Relaxed structures: La2Y3LuO9

Biaxial strain was applied to La2Y3LuO9 in the (10-10) plane. Positive strain is tensile. The atoms and the rest of the lattice relaxed, so that the only stress is the imposed one.

La2Y3LuO9 (P3m1), relaxed in HSE06 (VASP):
{"group": "P3m1", "cell": {"a": 3.731, "c": 17.798}, "sites": [["La", "1b", "1/3", "2/3", 0.0758], ["La", "1c", "2/3", "1/3", 0.2606], ["Lu", "1b", "1/3", "2/3", 0.4285], ["O", "1a", 0, 0, 0.3482], ["O", "1a", 0, 0, 0.6652], ["O", "1a", 0, 0, 0.9863], ["O", "1b", "1/3", "2/3", 0.2184], ["O", "1b", "1/3", "2/3", 0.5536], ["O", "1b", "1/3", "2/3", 0.8732], ["O", "1c", "2/3", "1/3", 0.1169], ["O", "1c", "2/3", "1/3", 0.4583], ["O", "1c", "2/3", "1/3", 0.7773], ["Y", "1b", "1/3", "2/3", 0.7459], ["Y", "1c", "2/3", "1/3", 0.586], ["Y", "1c", "2/3", "1/3", 0.9057]]}

La2Y3LuO9 (P3m1), relaxed in PBEsol (VASP):
{"group": "P3m1", "cell": {"a": 3.72, "c": 17.567}, "sites": [["La", "1b", "1/3", "2/3", 0.0762], ["La", "1c", "2/3", "1/3", 0.2614], ["Lu", "1b", "1/3", "2/3", 0.4277], ["O", "1a", 0, 0, 0.3481], ["O", "1a", 0, 0, 0.6647], ["O", "1a", 0, 0, 0.9869], ["O", "1b", "1/3", "2/3", 0.2181], ["O", "1b", "1/3", "2/3", 0.553], ["O", "1b", "1/3", "2/3", 0.8737], ["O", "1c", "2/3", "1/3", 0.1179], ["O", "1c", "2/3", "1/3", 0.4571], ["O", "1c", "2/3", "1/3", 0.7771], ["Y", "1b", "1/3", "2/3", 0.7455], ["Y", "1c", "2/3", "1/3", 0.5859], ["Y", "1c", "2/3", "1/3", 0.9066]]}

La2Y3LuO9 (P3m1), -1.6% biaxial strain in the (10-10) plane, relaxed in HSE06 (VASP):
{"group": "Cm", "cell": {"a": 6.62, "b": 3.672, "c": 17.512, "beta": 91.39}, "sites": [["La", "2a", 0.1585, 0.5, 0.7394], ["La", "2a", 0.3406, 0, 0.9241], ["Lu", "2a", 0.3414, 0, 0.5718], ["O", "2a", 0.0004, 0, 0.3347], ["O", "2a", 0.009, 0, 0.0133], ["O", "2a", 0.1641, 0.5, 0.5424], ["O", "2a", 0.1652, 0.5, 0.8831], ["O", "2a", 0.1675, 0.5, 0.2234], ["O", "2a", 0.3336, 0, 0.7815], ["O", "2a", 0.3338, 0, 0.4456], ["O", "2a", 0.3368, 0, 0.1262], ["O", "2a", 0.4878, 0.5, 0.6521], ["Y", "2a", 0.1586, 0.5, 0.4136], ["Y", "2a", 0.1604, 0.5, 0.0941], ["Y", "2a", 0.3426, 0, 0.2545]]}

La2Y3LuO9 (P3m1), -1.6% biaxial strain in the (10-10) plane, relaxed in PBEsol (VASP):
{"group": "Cm", "cell": {"a": 6.594, "b": 3.661, "c": 17.283, "beta": 91.21}, "sites": [["La", "2a", 0.159, 0.5, 0.7385], ["La", "2a", 0.3396, 0, 0.924], ["Lu", "2a", 0.3404, 0, 0.5725], ["O", "2a", 0.0004, 0, 0.3352], ["O", "2a", 0.0081, 0, 0.0129], ["O", "2a", 0.1638, 0.5, 0.5436], ["O", "2a", 0.1646, 0.5, 0.8823], ["O", "2a", 0.1674, 0.5, 0.2237], ["O", "2a", 0.3337, 0, 0.7816], ["O", "2a", 0.3342, 0, 0.4461], ["O", "2a", 0.3373, 0, 0.1257], ["O", "2a", 0.4884, 0.5, 0.6521], ["Y", "2a", 0.1594, 0.5, 0.4137], ["Y", "2a", 0.1616, 0.5, 0.0932], ["Y", "2a", 0.342, 0, 0.2549]]}

La2Y3LuO9 (P3m1), -1.6% biaxial strain in the (10-10) plane, relaxed in r2SCAN (VASP):
{"group": "Cm", "cell": {"a": 6.629, "b": 3.68, "c": 17.5, "beta": 91.23}, "sites": [["La", "2a", 0.159, 0.5, 0.7383], ["La", "2a", 0.3402, 0, 0.9239], ["Lu", "2a", 0.3391, 0, 0.5721], ["O", "2a", 0.0004, 0, 0.3353], ["O", "2a", 0.0089, 0, 0.0133], ["O", "2a", 0.1629, 0.5, 0.5432], ["O", "2a", 0.1652, 0.5, 0.8827], ["O", "2a", 0.168, 0.5, 0.2238], ["O", "2a", 0.3335, 0, 0.4464], ["O", "2a", 0.3338, 0, 0.781], ["O", "2a", 0.3378, 0, 0.1261], ["O", "2a", 0.4879, 0.5, 0.6514], ["Y", "2a", 0.1588, 0.5, 0.4139], ["Y", "2a", 0.1621, 0.5, 0.0936], ["Y", "2a", 0.3426, 0, 0.2549]]}

La2Y3LuO9 (P3m1), -0.8% biaxial strain in the (10-10) plane, relaxed in HSE06 (VASP):
{"group": "Cm", "cell": {"a": 6.538, "b": 3.701, "c": 17.656, "beta": 90.71}, "sites": [["La", "2a", 0.162, 0.5, 0.7394], ["La", "2a", 0.3368, 0, 0.9242], ["Lu", "2a", 0.3374, 0, 0.5717], ["O", "2a", 0.0003, 0, 0.3347], ["O", "2a", 0.0044, 0, 0.0135], ["O", "2a", 0.1654, 0.5, 0.542], ["O", "2a", 0.1657, 0.5, 0.8831], ["O", "2a", 0.1673, 0.5, 0.223], ["O", "2a", 0.3331, 0, 0.7816], ["O", "2a", 0.3337, 0, 0.446], ["O", "2a", 0.3353, 0, 0.1265], ["O", "2a", 0.4938, 0.5, 0.6519], ["Y", "2a", 0.1627, 0.5, 0.4138], ["Y", "2a", 0.1637, 0.5, 0.0942], ["Y", "2a", 0.3383, 0, 0.2543]]}

La2Y3LuO9 (P3m1), -0.8% biaxial strain in the (10-10) plane, relaxed in PBEsol (VASP):
{"group": "Cm", "cell": {"a": 6.515, "b": 3.69, "c": 17.426, "beta": 90.6}, "sites": [["La", "2a", 0.1628, 0.5, 0.7385], ["La", "2a", 0.3365, 0, 0.9239], ["Lu", "2a", 0.3367, 0, 0.5724], ["O", "2a", 0.0002, 0, 0.3352], ["O", "2a", 0.0039, 0, 0.0131], ["O", "2a", 0.1651, 0.5, 0.5432], ["O", "2a", 0.1656, 0.5, 0.8822], ["O", "2a", 0.1671, 0.5, 0.2233], ["O", "2a", 0.3335, 0, 0.7817], ["O", "2a", 0.3337, 0, 0.4466], ["O", "2a", 0.3354, 0, 0.126], ["O", "2a", 0.4943, 0.5, 0.6519], ["Y", "2a", 0.163, 0.5, 0.4139], ["Y", "2a", 0.1643, 0.5, 0.0933], ["Y", "2a", 0.3378, 0, 0.2547]]}

La2Y3LuO9 (P3m1), -0.8% biaxial strain in the (10-10) plane, relaxed in r2SCAN (VASP):
{"group": "Cm", "cell": {"a": 6.55, "b": 3.71, "c": 17.645, "beta": 90.63}, "sites": [["La", "2a", 0.1627, 0.5, 0.7384], ["La", "2a", 0.3367, 0, 0.924], ["Lu", "2a", 0.3367, 0, 0.5718], ["O", "2a", 0.0002, 0, 0.3353], ["O", "2a", 0.004, 0, 0.0136], ["O", "2a", 0.1651, 0.5, 0.5427], ["O", "2a", 0.1657, 0.5, 0.8826], ["O", "2a", 0.1672, 0.5, 0.2235], ["O", "2a", 0.3335, 0, 0.7812], ["O", "2a", 0.3336, 0, 0.4466], ["O", "2a", 0.3354, 0, 0.1265], ["O", "2a", 0.4941, 0.5, 0.6512], ["Y", "2a", 0.1629, 0.5, 0.414], ["Y", "2a", 0.1642, 0.5, 0.0938], ["Y", "2a", 0.3379, 0, 0.2548]]}

La2Y3LuO9 (P3m1), +0.8% biaxial strain in the (10-10) plane, relaxed in HSE06 (VASP):
{"group": "Cm", "cell": {"a": 6.396, "b": 3.761, "c": 17.941, "beta": 90.69}, "sites": [["La", "2a", 0.1703, 0.5, 0.9241], ["La", "2a", 0.329, 0, 0.7395], ["Lu", "2a", 0.1702, 0.5, 0.5714], ["O", "2a", 0.0002, 0, 0.3348], ["O", "2a", 0.0039, 0, 0.0137], ["O", "2a", 0.1666, 0.5, 0.7817], ["O", "2a", 0.1668, 0.5, 0.4467], ["O", "2a", 0.1686, 0.5, 0.127], ["O", "2a", 0.332, 0, 0.5415], ["O", "2a", 0.3325, 0, 0.8831], ["O", "2a", 0.334, 0, 0.2224], ["O", "2a", 0.4945, 0.5, 0.6519], ["Y", "2a", 0.1716, 0.5, 0.2539], ["Y", "2a", 0.3292, 0, 0.4142], ["Y", "2a", 0.3307, 0, 0.0944]]}

La2Y3LuO9 (P3m1), +0.8% biaxial strain in the (10-10) plane, relaxed in PBEsol (VASP):
{"group": "Cm", "cell": {"a": 6.379, "b": 3.75, "c": 17.707, "beta": 90.59}, "sites": [["La", "2a", 0.1697, 0.5, 0.9237], ["La", "2a", 0.3293, 0, 0.7388], ["Lu", "2a", 0.1697, 0.5, 0.572], ["O", "2a", 0.0002, 0, 0.3352], ["O", "2a", 0.0035, 0, 0.0131], ["O", "2a", 0.1668, 0.5, 0.782], ["O", "2a", 0.1671, 0.5, 0.4473], ["O", "2a", 0.1689, 0.5, 0.1265], ["O", "2a", 0.3318, 0, 0.5426], ["O", "2a", 0.3322, 0, 0.882], ["O", "2a", 0.3339, 0, 0.2226], ["O", "2a", 0.4948, 0.5, 0.652], ["Y", "2a", 0.1712, 0.5, 0.2542], ["Y", "2a", 0.3297, 0, 0.4143], ["Y", "2a", 0.3313, 0, 0.0935]]}

La2Y3LuO9 (P3m1), +0.8% biaxial strain in the (10-10) plane, relaxed in r2SCAN (VASP):
{"group": "Cm", "cell": {"a": 6.413, "b": 3.77, "c": 17.929, "beta": 90.6}, "sites": [["La", "2a", 0.1701, 0.5, 0.9238], ["La", "2a", 0.3294, 0, 0.7385], ["Lu", "2a", 0.1689, 0.5, 0.5715], ["O", "2a", 0.0002, 0, 0.3354], ["O", "2a", 0.0038, 0, 0.0136], ["O", "2a", 0.1667, 0.5, 0.4473], ["O", "2a", 0.167, 0.5, 0.7814], ["O", "2a", 0.1691, 0.5, 0.1269], ["O", "2a", 0.3312, 0, 0.5422], ["O", "2a", 0.3325, 0, 0.8825], ["O", "2a", 0.3341, 0, 0.2228], ["O", "2a", 0.4945, 0.5, 0.6512], ["Y", "2a", 0.1715, 0.5, 0.2543], ["Y", "2a", 0.3293, 0, 0.4144], ["Y", "2a", 0.3315, 0, 0.094]]}

La2Y3LuO9 (P3m1), +1.6% biaxial strain in the (10-10) plane, relaxed in HSE06 (VASP):
{"group": "Cm", "cell": {"a": 6.339, "b": 3.791, "c": 18.085, "beta": 91.34}, "sites": [["La", "2a", 0.1753, 0.5, 0.2604], ["La", "2a", 0.3264, 0, 0.076], ["Lu", "2a", 0.3265, 0, 0.4289], ["O", "2a", 0.0104, 0, 0.348], ["O", "2a", 0.1653, 0.5, 0.7779], ["O", "2a", 0.1685, 0.5, 0.1169], ["O", "2a", 0.1693, 0.5, 0.4587], ["O", "2a", 0.3294, 0, 0.8728], ["O", "2a", 0.333, 0, 0.5531], ["O", "2a", 0.3333, 0, 0.2183], ["O", "2a", 0.4929, 0.5, 0.9864], ["O", "2a", 0.4996, 0.5, 0.6652], ["Y", "2a", 0.1717, 0.5, 0.9054], ["Y", "2a", 0.1747, 0.5, 0.5856], ["Y", "2a", 0.3237, 0, 0.7464]]}

La2Y3LuO9 (P3m1), +1.6% biaxial strain in the (10-10) plane, relaxed in PBEsol (VASP):
{"group": "Cm", "cell": {"a": 6.321, "b": 3.78, "c": 17.848, "beta": 91.16}, "sites": [["La", "2a", 0.1727, 0.5, 0.9236], ["La", "2a", 0.3254, 0, 0.739], ["Lu", "2a", 0.1725, 0.5, 0.5718], ["O", "2a", 0.0004, 0, 0.3352], ["O", "2a", 0.0065, 0, 0.0131], ["O", "2a", 0.167, 0.5, 0.7822], ["O", "2a", 0.1675, 0.5, 0.4475], ["O", "2a", 0.1711, 0.5, 0.1267], ["O", "2a", 0.3303, 0, 0.5424], ["O", "2a", 0.331, 0, 0.882], ["O", "2a", 0.3344, 0, 0.2223], ["O", "2a", 0.4901, 0.5, 0.6522], ["Y", "2a", 0.1756, 0.5, 0.2539], ["Y", "2a", 0.3262, 0, 0.4145], ["Y", "2a", 0.3294, 0, 0.0937]]}

La2Y3LuO9 (P3m1), +1.6% biaxial strain in the (10-10) plane, relaxed in r2SCAN (VASP):
{"group": "Cm", "cell": {"a": 6.354, "b": 3.8, "c": 18.073, "beta": 91.23}, "sites": [["La", "2a", 0.1729, 0.5, 0.9238], ["La", "2a", 0.325, 0, 0.7387], ["Lu", "2a", 0.1735, 0.5, 0.5711], ["O", "2a", 0.0004, 0, 0.3354], ["O", "2a", 0.0062, 0, 0.0137], ["O", "2a", 0.1668, 0.5, 0.7815], ["O", "2a", 0.1677, 0.5, 0.4475], ["O", "2a", 0.1706, 0.5, 0.1272], ["O", "2a", 0.3309, 0, 0.8826], ["O", "2a", 0.3309, 0, 0.5419], ["O", "2a", 0.3343, 0, 0.2226], ["O", "2a", 0.49, 0.5, 0.6514], ["Y", "2a", 0.1756, 0.5, 0.254], ["Y", "2a", 0.3263, 0, 0.4146], ["Y", "2a", 0.3288, 0, 0.0942]]}

La2Y3LuO9 (P3m1), +1.6% biaxial strain in the (10-10) plane, other dimensions held, relaxed in HSE06 (VASP):
{"group": "Cm", "cell": {"a": 6.463, "b": 3.791, "c": 18.083, "beta": 90.0}, "sites": [["La", "2a", 0.1689, 0.5, 0.0762], ["La", "2a", 0.3302, 0, 0.2604], ["Lu", "2a", 0.1681, 0.5, 0.4292], ["O", "2a", 0.0003, 0, 0.6651], ["O", "2a", 0.0041, 0, 0.9863], ["O", "2a", 0.1662, 0.5, 0.219], ["O", "2a", 0.1666, 0.5, 0.5531], ["O", "2a", 0.1691, 0.5, 0.8728], ["O", "2a", 0.3314, 0, 0.4587], ["O", "2a", 0.3328, 0, 0.1164], ["O", "2a", 0.3342, 0, 0.7777], ["O", "2a", 0.4946, 0.5, 0.3482], ["Y", "2a", 0.1702, 0.5, 0.7466], ["Y", "2a", 0.3306, 0, 0.5853], ["Y", "2a", 0.3328, 0, 0.9051]]}

La2Y3LuO9 (P3m1), +1.6% biaxial strain in the (10-10) plane, other dimensions held, relaxed in PBEsol (VASP):
{"group": "Cm", "cell": {"a": 6.443, "b": 3.78, "c": 17.847, "beta": 90.0}, "sites": [["La", "2a", 0.1687, 0.5, 0.0766], ["La", "2a", 0.3303, 0, 0.2609], ["Lu", "2a", 0.1679, 0.5, 0.4285], ["O", "2a", 0.0003, 0, 0.6647], ["O", "2a", 0.0037, 0, 0.9869], ["O", "2a", 0.1664, 0.5, 0.2185], ["O", "2a", 0.1667, 0.5, 0.5525], ["O", "2a", 0.1692, 0.5, 0.8733], ["O", "2a", 0.3314, 0, 0.4575], ["O", "2a", 0.3326, 0, 0.1175], ["O", "2a", 0.3341, 0, 0.7776], ["O", "2a", 0.4949, 0.5, 0.3479], ["Y", "2a", 0.1701, 0.5, 0.7463], ["Y", "2a", 0.3307, 0, 0.5853], ["Y", "2a", 0.3329, 0, 0.9061]]}

La2Y3LuO9 (P3m1), +1.6% biaxial strain in the (10-10) plane, other dimensions held, relaxed in r2SCAN (VASP):
{"group": "Cm", "cell": {"a": 6.478, "b": 3.8, "c": 18.071, "beta": 90.0}, "sites": [["La", "2a", 0.1696, 0.5, 0.7387], ["La", "2a", 0.3311, 0, 0.9236], ["Lu", "2a", 0.3323, 0, 0.5709], ["O", "2a", 0.0052, 0, 0.6512], ["O", "2a", 0.1658, 0.5, 0.2227], ["O", "2a", 0.1672, 0.5, 0.8832], ["O", "2a", 0.1688, 0.5, 0.542], ["O", "2a", 0.3308, 0, 0.1271], ["O", "2a", 0.3334, 0, 0.4475], ["O", "2a", 0.3336, 0, 0.7808], ["O", "2a", 0.4961, 0.5, 0.0138], ["O", "2a", 0.4997, 0.5, 0.3354], ["Y", "2a", 0.167, 0.5, 0.0945], ["Y", "2a", 0.1694, 0.5, 0.4148], ["Y", "2a", 0.3298, 0, 0.2538]]}
